Tetragonal Ba3RuCrO7 from first principles

The starting structure is that of Sr3TiRuO7 (I4mm), with Ti replaced by Cr, and Sr replaced by Ba.

VASP relaxed the atoms and the lattice in PBE+U, with PBE PAW potentials (O, Cr_pv, Ru_pv, Ba_sv_GW), a 520 eV cutoff, Gaussian smearing of 0.05 eV, U = 3.7 eV on Cr d and 4×4×4 k-points along the computed cell's own vectors. r2SCAN was run once at that geometry, with no U, from the same starting spins. Its potential for Cr has the 3p shell in the core. The spins are collinear and spin–orbit coupling is left out, so no moment has an orbital part. An atom's moment is the part within a sphere round it, so the atoms' moments needn't add up to the cell's. In a test, such moments on V to Ni lay typically 0.2 to 0.4 μB from measured ordered moments. In a test, a search of spin orders like the one below ended with antiparallel spins for three in four known antiferromagnets, and with parallel ones for seven in eight ferromagnets.

Computing times, on virtual CPUs of a shared Intel Xeon server
Method | k-points | Work | Runs | Total CPU time
PBE+U (VASP) | 4×4×4 | 1 cell of 24 atoms, relaxed | 10 | 6.6 h
r2SCAN (VASP) | 4×4×4 | 1 cell of 24 atoms, fixed geometry | 1 | 1.9 h
A total includes any relaxation, mostly from another method's geometry, and further runs for band edges, spin states, other properties or references, whose cells and meshes can differ.

In a metal, r2SCAN tends to overstate moments. The PBE+U formation energy is against the pure elements, each relaxed by the same method but with no U on Cr. It includes the fitted corrections of Wang et al. (2021) that the Materials Project uses: −0.687 eV for each O and −1.999 eV for each Cr. In a test on known compounds, such values lay typically 0.05 eV per atom from measured enthalpies, and over 0.18 in one case of ten. It doesn't show whether the crystal is stable against other compounds.

Net spin moment of the 24-atom cell: PBE+U gives 0.00 μB, r2SCAN gives 0.00 μB
Formation energy: PBE+U gives −2.539 eV/atom
Volume: PBE+U gives 14.54 Å³ per atom

In PBE+U the state given has antiparallel spins that cancel, and no gap or one of under 0.1 eV. Its spins started with sizes of 4 μB on Cr and 2 μB on Ru. The cell was doubled to hold this order. The crystal was first relaxed from a start with parallel spins, and two other patterns of signs were then tried at that geometry. The lower lay 44 meV per atom of Cr or Ru below the first state, so it was relaxed in its turn and is the one given. The first had parallel spins, with a net moment of 10.88 μB for this cell. An order that wasn't tried may lie lower. The relaxation kept the symmetry of the atoms and their starting spins. Any distortions of under 0.02 Å were then averaged out.

The crystal is tetragonal (I4mm). Its 24-atom cell in fractional coordinates:
a, b, c = 5.679, 5.679, 11.187 Å; α, β, γ = 75.3°, 90°, 90°
O 0.5 0.6867 0.6266
O 0.5 0.3083 0.3834
O 0.5 0.505 0.9901
O 0.25 0.8466 0.8068
O 0.75 0.8466 0.8068
O 0.75 0.1558 0.1884
O 0.25 0.1558 0.1884
O 0 0.1867 0.6266
O 0 0.8083 0.3834
O 0 0.005 0.9901
O 0.75 0.3466 0.8068
O 0.25 0.3466 0.8068
O 0.25 0.6558 0.1884
O 0.75 0.6558 0.1884
Cr 0.5 0.4008 0.1984
Cr 0 0.9008 0.1984
Ru 0.5 0.5943 0.8113
Ru 0 0.0943 0.8113
Ba 0.5 0.9928 0.0143
Ba 0.5 0.8197 0.3606
Ba 0.5 0.1875 0.6249
Ba 0 0.4928 0.0143
Ba 0 0.3197 0.3606
Ba 0 0.6875 0.6249

Spin moments in μB, in the same order of atoms:
PBE+U: −0.13 −0.03 −0.25 0.00 0.00 0.00 0.00 0.13 0.03 0.25 0.00 0.00 0.00 0.00 2.80 −2.80 −1.48 1.48 0.00 0.00 0.00 0.00 0.00 0.00
r2SCAN: −0.13 −0.01 −0.25 0.00 0.00 0.00 0.00 0.13 0.01 0.25 0.00 0.00 0.00 0.00 2.61 −2.61 −1.68 1.68 0.00 0.00 0.00 0.00 0.00 0.00